Relaxed structures: Sn4Ge3Si5

In Sn4Ge3Si5, one Si atom in 15 (site 5 of 5) was replaced by Al or As. All runs used one cell of 36 atoms, in which the atoms and the lattice relaxed.

Sn4Ge3Si5 (P3m1), relaxed in r2SCAN:
{"group": "P3m1", "cell": {"a": 4.151, "c": 20.473}, "sites": [["Ge", "1a", 0, 0, 0.7555], ["Ge", "1b", "1/3", "2/3", 0.9455], ["Ge", "1c", "2/3", "1/3", 0.908], ["Si", "1a", 0, 0, 0.638], ["Si", "1b", "1/3", "2/3", 0.0628], ["Si", "1b", "1/3", "2/3", 0.4658], ["Si", "1c", "2/3", "1/3", 0.4327], ["Si", "1c", "2/3", "1/3", 0.7907], ["Sn", "1a", 0, 0, 0.1072], ["Sn", "1a", 0, 0, 0.2444], ["Sn", "1b", "1/3", "2/3", 0.5934], ["Sn", "1c", "2/3", "1/3", 0.3062]]}

Sn4Ge3Si5 (P3m1), relaxed in PBEsol:
{"group": "P3m1", "cell": {"a": 4.137, "c": 20.439}, "sites": [["Ge", "1a", 0, 0, 0.2444], ["Ge", "1b", "1/3", "2/3", 0.0552], ["Ge", "1c", "2/3", "1/3", 0.0924], ["Si", "1a", 0, 0, 0.362], ["Si", "1b", "1/3", "2/3", 0.5342], ["Si", "1b", "1/3", "2/3", 0.9378], ["Si", "1c", "2/3", "1/3", 0.21], ["Si", "1c", "2/3", "1/3", 0.5657], ["Sn", "1a", 0, 0, 0.7561], ["Sn", "1a", 0, 0, 0.8932], ["Sn", "1b", "1/3", "2/3", 0.4067], ["Sn", "1c", "2/3", "1/3", 0.6923]]}

Sn4Ge3Si5 (P3m1), relaxed in r2SCAN+rVV10:
{"group": "P3m1", "cell": {"a": 4.136, "c": 20.417}, "sites": [["Ge", "1a", 0, 0, 0.2444], ["Ge", "1b", "1/3", "2/3", 0.0546], ["Ge", "1c", "2/3", "1/3", 0.092], ["Si", "1a", 0, 0, 0.3619], ["Si", "1b", "1/3", "2/3", 0.5342], ["Si", "1b", "1/3", "2/3", 0.9373], ["Si", "1c", "2/3", "1/3", 0.2093], ["Si", "1c", "2/3", "1/3", 0.5672], ["Sn", "1a", 0, 0, 0.7559], ["Sn", "1a", 0, 0, 0.8928], ["Sn", "1b", "1/3", "2/3", 0.4067], ["Sn", "1c", "2/3", "1/3", 0.6938]]}

Sn4Ge3Si5 (P3m1), relaxed in HSE06:
{"group": "P3m1", "cell": {"a": 4.145, "c": 20.48}, "sites": [["Ge", "1a", 0, 0, 0.2449], ["Ge", "1b", "1/3", "2/3", 0.0543], ["Ge", "1c", "2/3", "1/3", 0.0919], ["Si", "1a", 0, 0, 0.3626], ["Si", "1b", "1/3", "2/3", 0.5345], ["Si", "1b", "1/3", "2/3", 0.9368], ["Si", "1c", "2/3", "1/3", 0.2095], ["Si", "1c", "2/3", "1/3", 0.5669], ["Sn", "1a", 0, 0, 0.7556], ["Sn", "1a", 0, 0, 0.8926], ["Sn", "1b", "1/3", "2/3", 0.407], ["Sn", "1c", "2/3", "1/3", 0.6933]]}

Al substituting for Si (site 5 of 5) in Sn4Ge3Si5 (P3m1), 1 in 15, relaxed in r2SCAN:
{"group": "P31m", "cell": {"a": 7.18, "c": 20.57}, "sites": [["Al", "1a", 0, 0, 0.2117], ["Ge", "1a", 0, 0, 0.0918], ["Ge", "2b", "1/3", "2/3", 0.0936], ["Ge", "3c", 0, 0.3407, 0.244], ["Ge", "3c", 0, 0.6674, 0.0547], ["Si", "1a", 0, 0, 0.5666], ["Si", "2b", "1/3", "2/3", 0.2116], ["Si", "2b", "1/3", "2/3", 0.566], ["Si", "3c", 0, 0.3364, 0.3611], ["Si", "3c", 0, 0.6651, 0.9378], ["Si", "3c", 0, 0.6676, 0.5331], ["Sn", "1a", 0, 0, 0.6924], ["Sn", "2b", "1/3", "2/3", 0.6923], ["Sn", "3c", 0, 0.3324, 0.8936], ["Sn", "3c", 0, 0.3331, 0.7567], ["Sn", "3c", 0, 0.6685, 0.406]]}

Al substituting for Si (site 5 of 5) in Sn4Ge3Si5 (P3m1), 1 in 15, relaxed in PBEsol:
{"group": "P31m", "cell": {"a": 7.167, "c": 20.484}, "sites": [["Al", "1a", 0, 0, 0.2123], ["Ge", "1a", 0, 0, 0.0919], ["Ge", "2b", "1/3", "2/3", 0.0935], ["Ge", "3c", 0, 0.3411, 0.2437], ["Ge", "3c", 0, 0.6673, 0.0552], ["Si", "1a", 0, 0, 0.5658], ["Si", "2b", "1/3", "2/3", 0.2118], ["Si", "2b", "1/3", "2/3", 0.5652], ["Si", "3c", 0, 0.3365, 0.3612], ["Si", "3c", 0, 0.6651, 0.9379], ["Si", "3c", 0, 0.6677, 0.5334], ["Sn", "1a", 0, 0, 0.6918], ["Sn", "2b", "1/3", "2/3", 0.6917], ["Sn", "3c", 0, 0.3323, 0.8936], ["Sn", "3c", 0, 0.3331, 0.7566], ["Sn", "3c", 0, 0.6687, 0.4063]]}

Al substituting for Si (site 5 of 5) in Sn4Ge3Si5 (P3m1), 1 in 15, relaxed in HSE06:
{"group": "P31m", "cell": {"a": 7.159, "c": 20.626}, "sites": [["Al", "1a", 0, 0, 0.2114], ["Ge", "1a", 0, 0, 0.0916], ["Ge", "2b", "1/3", "2/3", 0.0936], ["Ge", "3c", 0, 0.3407, 0.2443], ["Ge", "3c", 0, 0.6673, 0.0542], ["Si", "1a", 0, 0, 0.5671], ["Si", "2b", "1/3", "2/3", 0.2115], ["Si", "2b", "1/3", "2/3", 0.5665], ["Si", "3c", 0, 0.3366, 0.3612], ["Si", "3c", 0, 0.6649, 0.9374], ["Si", "3c", 0, 0.6676, 0.5328], ["Sn", "1a", 0, 0, 0.6925], ["Sn", "2b", "1/3", "2/3", 0.6925], ["Sn", "3c", 0, 0.3322, 0.8934], ["Sn", "3c", 0, 0.333, 0.757], ["Sn", "3c", 0, 0.6686, 0.4061]]}

As substituting for Si (site 5 of 5) in Sn4Ge3Si5 (P3m1), 1 in 15, spin-polarized, relaxed in r2SCAN:
{"group": "P31m", "cell": {"a": 7.223, "c": 20.437}, "sites": [["As", "1a", 0, 0, 0.2126], ["Ge", "1a", 0, 0, 0.0911], ["Ge", "2b", "1/3", "2/3", 0.0912], ["Ge", "3c", 0, 0.3521, 0.2453], ["Ge", "3c", 0, 0.6657, 0.0546], ["Si", "1a", 0, 0, 0.5671], ["Si", "2b", "1/3", "2/3", 0.2083], ["Si", "2b", "1/3", "2/3", 0.5667], ["Si", "3c", 0, 0.3343, 0.3624], ["Si", "3c", 0, 0.6672, 0.5348], ["Si", "3c", 0, 0.6675, 0.937], ["Sn", "1a", 0, 0, 0.6941], ["Sn", "2b", "1/3", "2/3", 0.6936], ["Sn", "3c", 0, 0.3338, 0.7551], ["Sn", "3c", 0, 0.3339, 0.8928], ["Sn", "3c", 0, 0.6674, 0.4066]]}

As substituting for Si (site 5 of 5) in Sn4Ge3Si5 (P3m1), 1 in 15, spin-polarized, relaxed in PBEsol:
{"group": "P31m", "cell": {"a": 7.201, "c": 20.388}, "sites": [["As", "1a", 0, 0, 0.2127], ["Ge", "1a", 0, 0, 0.0909], ["Ge", "2b", "1/3", "2/3", 0.0909], ["Ge", "3c", 0, 0.3501, 0.2454], ["Ge", "3c", 0, 0.6657, 0.0547], ["Si", "1a", 0, 0, 0.5667], ["Si", "2b", "1/3", "2/3", 0.2083], ["Si", "2b", "1/3", "2/3", 0.5663], ["Si", "3c", 0, 0.3338, 0.3627], ["Si", "3c", 0, 0.6671, 0.5351], ["Si", "3c", 0, 0.6676, 0.9369], ["Sn", "1a", 0, 0, 0.6936], ["Sn", "2b", "1/3", "2/3", 0.693], ["Sn", "3c", 0, 0.3339, 0.7551], ["Sn", "3c", 0, 0.334, 0.8927], ["Sn", "3c", 0, 0.6671, 0.4071]]}

As substituting for Si (site 5 of 5) in Sn4Ge3Si5 (P3m1), 1 in 15, spin-polarized, relaxed in r2SCAN+rVV10:
{"group": "P31m", "cell": {"a": 7.199, "c": 20.356}, "sites": [["As", "1a", 0, 0, 0.2129], ["Ge", "1a", 0, 0, 0.0913], ["Ge", "2b", "1/3", "2/3", 0.0911], ["Ge", "3c", 0, 0.3519, 0.2451], ["Ge", "3c", 0, 0.6658, 0.0548], ["Si", "1a", 0, 0, 0.567], ["Si", "2b", "1/3", "2/3", 0.2083], ["Si", "2b", "1/3", "2/3", 0.5665], ["Si", "3c", 0, 0.3342, 0.3623], ["Si", "3c", 0, 0.6672, 0.5348], ["Si", "3c", 0, 0.6676, 0.9371], ["Sn", "1a", 0, 0, 0.694], ["Sn", "2b", "1/3", "2/3", 0.6934], ["Sn", "3c", 0, 0.3339, 0.7553], ["Sn", "3c", 0, 0.334, 0.8928], ["Sn", "3c", 0, 0.6674, 0.4066]]}
